Relaxed structures: ZrIrGa2

One point defect at a time was put into ZrIrGa2: Ga-on-Ir antisite; B interstitial. The perfect cell has 32 atoms. Its lattice was held, and the atoms relaxed.

ZrIrGa2 (Cmcm), relaxed in r2SCAN+SOC:
{"group": "Cmcm", "cell": {"a": 4.231, "b": 9.727, "c": 6.455}, "sites": [["Ga", "8f", 0, 0.3703, 0.0489], ["Ir", "4c", 0, 0.2014, 0.75], ["Zr", "4c", 0, 0.0848, 0.25]]}

A neutral Ga-on-Ir antisite in ZrIrGa2 (Cmcm), 32-atom cell, relaxed in r2SCAN:
{"group": "Fmm2", "cell": {"a": 8.464, "b": 12.9, "c": 19.472}, "sites": [["Ga", "4a", 0, 0, 0.2232], ["Ga", "8c", 0, 0.0986, 0.4394], ["Ga", "8c", 0, 0.0998, 0.9383], ["Ga", "8c", 0, 0.1445, 0.8096], ["Ga", "8c", 0, 0.1574, 0.3142], ["Ga", "16e", 0.2409, 0.1032, 0.6894], ["Ga", "16e", 0.2494, 0.1499, 0.0609], ["Ir", "4a", 0, 0, 0.7238], ["Ir", "8b", 0.25, 0.25, 0.2754], ["Ir", "8c", 0, 0.2496, 0.5223], ["Ir", "8d", 0.2492, 0, 0.9775], ["Zr", "4a", 0, 0, 0.0784], ["Zr", "4a", 0, 0, 0.5808], ["Zr", "8b", 0.25, 0.25, 0.4198], ["Zr", "8c", 0, 0.2447, 0.1649], ["Zr", "8d", 0.241, 0, 0.3347]]}

A neutral Ga-on-Ir antisite in ZrIrGa2 (Cmcm), 32-atom cell, relaxed in PBEsol:
{"group": "Fmm2", "cell": {"a": 8.432, "b": 12.78, "c": 19.389}, "sites": [["Ga", "4a", 0, 0, 0.2231], ["Ga", "8c", 0, 0.0992, 0.4392], ["Ga", "8c", 0, 0.1005, 0.9385], ["Ga", "8c", 0, 0.1443, 0.8103], ["Ga", "8c", 0, 0.1569, 0.3146], ["Ga", "16e", 0.2413, 0.1031, 0.6887], ["Ga", "16e", 0.249, 0.1494, 0.061], ["Ir", "4a", 0, 0, 0.7239], ["Ir", "8b", 0.25, 0.25, 0.2755], ["Ir", "8c", 0, 0.2492, 0.5234], ["Ir", "8d", 0.2492, 0, 0.9766], ["Zr", "4a", 0, 0, 0.0787], ["Zr", "4a", 0, 0, 0.5807], ["Zr", "8b", 0.25, 0.25, 0.4197], ["Zr", "8c", 0, 0.245, 0.1658], ["Zr", "8d", 0.2407, 0, 0.3339]]}

A neutral Ga-on-Ir antisite in ZrIrGa2 (Cmcm), 32-atom cell, relaxed in r2SCAN+SOC:
{"group": "Fmm2", "cell": {"a": 8.462, "b": 12.911, "c": 19.454}, "sites": [["Ga", "4a", 0, 0, 0.2231], ["Ga", "8c", 0, 0.0986, 0.4394], ["Ga", "8c", 0, 0.0998, 0.9383], ["Ga", "8c", 0, 0.1445, 0.8095], ["Ga", "8c", 0, 0.1574, 0.3141], ["Ga", "16e", 0.241, 0.1032, 0.6895], ["Ga", "16e", 0.2493, 0.1499, 0.061], ["Ir", "4a", 0, 0, 0.7238], ["Ir", "8b", 0.25, 0.25, 0.2755], ["Ir", "8c", 0, 0.2495, 0.5222], ["Ir", "8d", 0.2492, 0, 0.9774], ["Zr", "4a", 0, 0, 0.0783], ["Zr", "4a", 0, 0, 0.5806], ["Zr", "8b", 0.25, 0.25, 0.4199], ["Zr", "8c", 0, 0.2449, 0.165], ["Zr", "8d", 0.2409, 0, 0.3346]]}

A neutral B interstitial in ZrIrGa2 (Cmcm), 32-atom cell, relaxed in r2SCAN:
{"group": "C2", "cell": {"a": 12.9, "b": 8.464, "c": 11.679, "beta": 123.52}, "sites": [["B", "2b", 0, 0.049, 0.5], ["Ga", "4c", 0.0407, 0.007, 0.1206], ["Ga", "4c", 0.0539, 0.5122, 0.1383], ["Ga", "4c", 0.08, 0.268, 0.6356], ["Ga", "4c", 0.0841, 0.7478, 0.6324], ["Ga", "4c", 0.1569, 0.01, 0.8723], ["Ga", "4c", 0.1587, 0.5087, 0.874], ["Ga", "4c", 0.2183, 0.7459, 0.3716], ["Ga", "4c", 0.2192, 0.2719, 0.3733], ["Ir", "4c", 0.0166, 0.2629, 0.8045], ["Ir", "4c", 0.0188, 0.7575, 0.7996], ["Ir", "4c", 0.1972, 0.0091, 0.6821], ["Ir", "4c", 0.2259, 0.5051, 0.7042], ["Zr", "4c", 0.0848, 0.5118, 0.4177], ["Zr", "4c", 0.0958, 0.0099, 0.3861], ["Zr", "4c", 0.1708, 0.2604, 0.087], ["Zr", "4c", 0.171, 0.7565, 0.0842]]}

A neutral B interstitial in ZrIrGa2 (Cmcm), 32-atom cell, relaxed in PBEsol:
{"group": "C2", "cell": {"a": 12.78, "b": 8.432, "c": 11.611, "beta": 123.39}, "sites": [["B", "2b", 0, 0.0444, 0.5], ["Ga", "4c", 0.0417, 0.0075, 0.1205], ["Ga", "4c", 0.0552, 0.5116, 0.1376], ["Ga", "4c", 0.0783, 0.2685, 0.6344], ["Ga", "4c", 0.0816, 0.7487, 0.6316], ["Ga", "4c", 0.1572, 0.0099, 0.8732], ["Ga", "4c", 0.1584, 0.5088, 0.8749], ["Ga", "4c", 0.22, 0.7468, 0.3733], ["Ga", "4c", 0.2202, 0.2714, 0.3743], ["Ir", "4c", 0.0166, 0.2626, 0.8052], ["Ir", "4c", 0.0182, 0.7574, 0.8014], ["Ir", "4c", 0.1958, 0.0093, 0.6807], ["Ir", "4c", 0.2242, 0.5061, 0.7031], ["Zr", "4c", 0.0854, 0.5116, 0.4167], ["Zr", "4c", 0.0958, 0.0094, 0.3849], ["Zr", "4c", 0.1719, 0.7575, 0.0857], ["Zr", "4c", 0.172, 0.2598, 0.088]]}

A neutral B interstitial in ZrIrGa2 (Cmcm), 32-atom cell, relaxed in r2SCAN+SOC:
{"group": "C2", "cell": {"a": 12.911, "b": 8.462, "c": 11.674, "beta": 123.57}, "sites": [["B", "2b", 0, 0.0479, 0.5], ["Ga", "4c", 0.0405, 0.0072, 0.1204], ["Ga", "4c", 0.0542, 0.5121, 0.1387], ["Ga", "4c", 0.08, 0.2686, 0.6355], ["Ga", "4c", 0.0839, 0.7472, 0.6326], ["Ga", "4c", 0.1567, 0.01, 0.872], ["Ga", "4c", 0.1588, 0.5087, 0.8743], ["Ga", "4c", 0.2185, 0.7458, 0.3717], ["Ga", "4c", 0.2192, 0.272, 0.3732], ["Ir", "4c", 0.0166, 0.2631, 0.8043], ["Ir", "4c", 0.0187, 0.7574, 0.7997], ["Ir", "4c", 0.1957, 0.0092, 0.6805], ["Ir", "4c", 0.2263, 0.5052, 0.7047], ["Zr", "4c", 0.085, 0.5117, 0.418], ["Zr", "4c", 0.0962, 0.0097, 0.3859], ["Zr", "4c", 0.1711, 0.2607, 0.0873], ["Zr", "4c", 0.1713, 0.7564, 0.0847]]}
